Crystal record: Fe5Ga2Pb (I4/mmm)

Fe5Ga2Pb was built from Fe5Ga2Si (I4/mmm) by replacing Si by Pb.

How was it computed?
PBEsol: plane-wave DFT (VASP), gave the structure
TASK: meta-GGA DFT (VASP), at the PBEsol geometry
r2SCAN: meta-GGA DFT (VASP), at the PBEsol geometry

Computing times, on virtual CPUs of a shared Intel Xeon server
Method | k-points | One run
PBEsol (VASP) | 9×9×9 | not given
TASK (VASP) | 9×9×9 | not given
r2SCAN (VASP) | 9×9×9 | not given
PBEsol+DMFT (w2dynamics) | 10×10×10 | 14 min on 8 CPUs
One run is the wall time to compute the 8-atom cell from scratch, at fixed geometry with those k-points, plus any analysis of its bands, orbitals and charges, which differs between methods. DMFT's k-points and times are for primitive cells, which can have fewer atoms, and one run covers its bands and all the iterations of its loop.

TASK is a meta-GGA for band gaps, whose exchange depends strongly on the kinetic energy density, with LDA correlation. The density of states is a broadened average over interpolated bands, and can be 20% or more from the value at the Fermi level itself. The spins were started parallel, and another order may lie lower.

Where are the atoms?
The crystal is tetragonal (I4/mmm). Its primitive cell in extended XYZ format, in Å:
8
Lattice="0 -4.3176 0 -4.3176 0 0 2.1588 2.1588 -5.5797" pbc="T T T"
Pb -2.159 -2.159 0
Fe 0 0 0
Fe 0 -2.159 -4.043
Fe -2.159 0 -1.537
Fe -2.159 0 -4.043
Fe 0 -2.159 -1.537
Ga -2.159 -2.159 -2.926
Ga 0 0 -2.654

What does the calculation predict?
Property | PBEsol | TASK | r2SCAN
Formation energy (eV/atom) | 0.147 | n/a | n/a
Spin moment per atom (μB) | 1.21 | 1.61 | 1.50
Volume per atom (Å³) | 13.00 | n/a | n/a
Density of states at E_F (states/eV per atom) | 0.90 | 0.56 | 0.62

It has no band gap in PBEsol, and the states at the Fermi level are mainly Fe d. The machine-learned potential MACE-MPA-0 has no result, as it relaxes the crystal to another structure. Dynamical mean-field theory (PBEsol+DMFT in w2dynamics; U = 6.6 eV and J = 0.82 eV on Fe d) describes the paramagnet at 600 K. Such results depend on U and J. The paramagnet is a metal whose carriers scatter off the localised d electrons of Fe, so no mass enhancement is given. It has unscreened d moments of up to 2.5 μB.

What is known of its stability?
In PBEsol it is unstable against its elements.